Relaxed structures: RhCuAl4

Hydrostatic pressure was applied to RhCuAl4. The atoms and the lattice relaxed at each pressure.

RhCuAl4 (Cmmm), unstable to distortion according to a learned potential, relaxed in r2SCAN (VASP):
{"group": "Cmmm", "cell": {"a": 5.449, "b": 8.483, "c": 4.25}, "sites": [["Al", "4e", 0.25, 0.25, 0], ["Al", "4h", 0.249, 0.5, 0.5], ["Cu", "2b", 0, 0.5, 0], ["Rh", "2a", 0, 0, 0]]}

RhCuAl4 (Cmmm), unstable to distortion according to a learned potential, relaxed in PBEsol (Quantum ESPRESSO):
{"group": "Cmmm", "cell": {"a": 5.444, "b": 8.453, "c": 4.237}, "sites": [["Al", "4e", 0.25, 0.25, 0], ["Al", "4h", 0.2489, 0.5, 0.5], ["Cu", "2b", 0, 0.5, 0], ["Rh", "2a", 0, 0, 0]]}

RhCuAl4 (Cmmm), unstable to distortion according to a learned potential, relaxed in PBE (VASP):
{"group": "Cmmm", "cell": {"a": 5.5, "b": 8.536, "c": 4.281}, "sites": [["Al", "4e", 0.25, 0.25, 0], ["Al", "4h", 0.2492, 0.5, 0.5], ["Cu", "2b", 0, 0.5, 0], ["Rh", "2a", 0, 0, 0]]}

RhCuAl4 (Cmmm), unstable to distortion according to a learned potential, relaxed in vdW-DF-C09 (SIESTA):
{"group": "Cmmm", "cell": {"a": 5.502, "b": 8.53, "c": 4.266}, "sites": [["Al", "4e", 0.25, 0.25, 0], ["Al", "4h", 0.249, 0.5, 0.5], ["Cu", "2b", 0, 0.5, 0], ["Rh", "2a", 0, 0, 0]]}

RhCuAl4 (Cmmm), at 5 GPa, relaxed in r2SCAN (VASP):
{"group": "Cmmm", "cell": {"a": 5.41, "b": 8.352, "c": 4.182}, "sites": [["Al", "4e", 0.25, 0.25, 0], ["Al", "4h", 0.2481, 0.5, 0.5], ["Cu", "2b", 0, 0.5, 0], ["Rh", "2a", 0, 0, 0]]}

RhCuAl4 (Cmmm), at 5 GPa, relaxed in PBEsol (Quantum ESPRESSO):
{"group": "Cmmm", "cell": {"a": 5.404, "b": 8.326, "c": 4.169}, "sites": [["Al", "4e", 0.25, 0.25, 0], ["Al", "4h", 0.248, 0.5, 0.5], ["Cu", "2b", 0, 0.5, 0], ["Rh", "2a", 0, 0, 0]]}

RhCuAl4 (Cmmm), at 5 GPa, relaxed in PBE (VASP):
{"group": "Cmmm", "cell": {"a": 5.456, "b": 8.396, "c": 4.206}, "sites": [["Al", "4e", 0.25, 0.25, 0], ["Al", "4h", 0.2482, 0.5, 0.5], ["Cu", "2b", 0, 0.5, 0], ["Rh", "2a", 0, 0, 0]]}

RhCuAl4 (Cmmm), at 5 GPa, relaxed in vdW-DF-C09 (SIESTA):
{"group": "Cmmm", "cell": {"a": 5.455, "b": 8.391, "c": 4.191}, "sites": [["Al", "4e", 0.25, 0.25, 0], ["Al", "4h", 0.248, 0.5, 0.5], ["Cu", "2b", 0, 0.5, 0], ["Rh", "2a", 0, 0, 0]]}

RhCuAl4 (Cmmm), at 10 GPa, relaxed in r2SCAN (VASP):
{"group": "Cmmm", "cell": {"a": 5.374, "b": 8.243, "c": 4.125}, "sites": [["Al", "4e", 0.25, 0.25, 0], ["Al", "4h", 0.2473, 0.5, 0.5], ["Cu", "2b", 0, 0.5, 0], ["Rh", "2a", 0, 0, 0]]}

RhCuAl4 (Cmmm), at 10 GPa, relaxed in PBEsol (Quantum ESPRESSO):
{"group": "Cmmm", "cell": {"a": 5.368, "b": 8.221, "c": 4.113}, "sites": [["Al", "4e", 0.25, 0.25, 0], ["Al", "4h", 0.2473, 0.5, 0.5], ["Cu", "2b", 0, 0.5, 0], ["Rh", "2a", 0, 0, 0]]}

RhCuAl4 (Cmmm), at 10 GPa, relaxed in PBE (VASP):
{"group": "Cmmm", "cell": {"a": 5.417, "b": 8.28, "c": 4.144}, "sites": [["Al", "4e", 0.25, 0.25, 0], ["Al", "4h", 0.2473, 0.5, 0.5], ["Cu", "2b", 0, 0.5, 0], ["Rh", "2a", 0, 0, 0]]}

RhCuAl4 (Cmmm), at 10 GPa, relaxed in vdW-DF-C09 (SIESTA):
{"group": "Cmmm", "cell": {"a": 5.415, "b": 8.277, "c": 4.131}, "sites": [["Al", "4e", 0.25, 0.25, 0], ["Al", "4h", 0.2472, 0.5, 0.5], ["Cu", "2b", 0, 0.5, 0], ["Rh", "2a", 0, 0, 0]]}

RhCuAl4 (Cmmm), at 15 GPa, relaxed in r2SCAN (VASP):
{"group": "Cmmm", "cell": {"a": 5.341, "b": 8.149, "c": 4.075}, "sites": [["Al", "4e", 0.25, 0.25, 0], ["Al", "4h", 0.2467, 0.5, 0.5], ["Cu", "2b", 0, 0.5, 0], ["Rh", "2a", 0, 0, 0]]}

RhCuAl4 (Cmmm), at 15 GPa, relaxed in PBEsol (Quantum ESPRESSO):
{"group": "Cmmm", "cell": {"a": 5.334, "b": 8.127, "c": 4.062}, "sites": [["Al", "4e", 0.25, 0.25, 0], ["Al", "4h", 0.2465, 0.5, 0.5], ["Cu", "2b", 0, 0.5, 0], ["Rh", "2a", 0, 0, 0]]}

RhCuAl4 (Cmmm), at 15 GPa, relaxed in PBE (VASP):
{"group": "Cmmm", "cell": {"a": 5.382, "b": 8.182, "c": 4.091}, "sites": [["Al", "4e", 0.25, 0.25, 0], ["Al", "4h", 0.2466, 0.5, 0.5], ["Cu", "2b", 0, 0.5, 0], ["Rh", "2a", 0, 0, 0]]}

RhCuAl4 (Cmmm), at 15 GPa, relaxed in vdW-DF-C09 (SIESTA):
{"group": "Cmmm", "cell": {"a": 5.382, "b": 8.175, "c": 4.076}, "sites": [["Al", "4e", 0.25, 0.25, 0], ["Al", "4h", 0.2465, 0.5, 0.5], ["Cu", "2b", 0, 0.5, 0], ["Rh", "2a", 0, 0, 0]]}
